Relaxed structures: AlB5P6

In AlB5P6, every Al atom was replaced by Sc, In or Sb. Each began in the structure of AlB5P6, and the atoms and the lattice relaxed within its symmetry.

SbB5P6 (Amm2), held on the lattice of AlB5P6, relaxed in PBE+D3(BJ):
{"group": "Amm2", "cell": {"a": 6.83, "b": 3.28, "c": 17.495}, "sites": [["B", "2a", 0, 0, 0], ["B", "2a", 0, 0, 0.333], ["B", "2a", 0, 0, 0.6662], ["B", "2b", 0.5, 0, 0.0098], ["B", "2b", 0.5, 0, 0.6506], ["P", "2a", 0, 0, 0.2218], ["P", "2a", 0, 0, 0.5559], ["P", "2a", 0, 0, 0.8897], ["P", "2b", 0.5, 0, 0.1096], ["P", "2b", 0.5, 0, 0.4724], ["P", "2b", 0.5, 0, 0.7501], ["Sb", "2b", 0.5, 0, 0.3409]]}
